Relaxed structures: GeBi2Te4

Hydrostatic pressure was applied to GeBi2Te4. The atoms and the lattice relaxed at each pressure.

GeBi2Te4 (R-3m), at 1.5 GPa, relaxed in rev-vdW-DF2 (VASP):
{"group": "R-3m", "cell": {"a": 4.319, "c": 40.701}, "sites": [["Bi", "6c", 0, 0, 0.4246], ["Ge", "3a", 0, 0, 0], ["Te", "6c", 0, 0, 0.1348], ["Te", "6c", 0, 0, 0.293]]}

GeBi2Te4 (R-3m), at 3 GPa, relaxed in rev-vdW-DF2 (VASP):
{"group": "R-3m", "cell": {"a": 4.279, "c": 40.242}, "sites": [["Bi", "6c", 0, 0, 0.4249], ["Ge", "3a", 0, 0, 0], ["Te", "6c", 0, 0, 0.1358], ["Te", "6c", 0, 0, 0.2929]]}

GeBi2Te4 (R-3m), at 4.5 GPa, relaxed in rev-vdW-DF2 (VASP):
{"group": "R-3m", "cell": {"a": 4.242, "c": 39.908}, "sites": [["Bi", "6c", 0, 0, 0.4251], ["Ge", "3a", 0, 0, 0], ["Te", "6c", 0, 0, 0.1365], ["Te", "6c", 0, 0, 0.2929]]}
